Relaxed structures: BN

Biaxial strain was applied to a sheet of BN in its plane. Positive strain is tensile. Only the atoms relaxed in the strained cells.

A sheet of BN, +0.8% biaxial strain in its plane, relaxed in PBEsol (GPAW):
2
Lattice="2.5237 0 0 -1.2618 2.1856 0 0 0 13.0038" pbc="T T F"
B 0 0 6.502
N 1.262 0.729 6.502

A sheet of BN, +1.6% biaxial strain in its plane, relaxed in PBEsol (GPAW):
2
Lattice="2.5437 0 0 -1.2719 2.2029 0 0 0 13.0038" pbc="T T F"
B 0 0 6.502
N 1.272 0.734 6.502

A sheet of BN, +2.4% biaxial strain in its plane, relaxed in PBEsol (GPAW):
2
Lattice="2.5637 0 0 -1.2819 2.2203 0 0 0 13.0038" pbc="T T F"
B 0 0 6.502
N 1.282 0.74 6.502
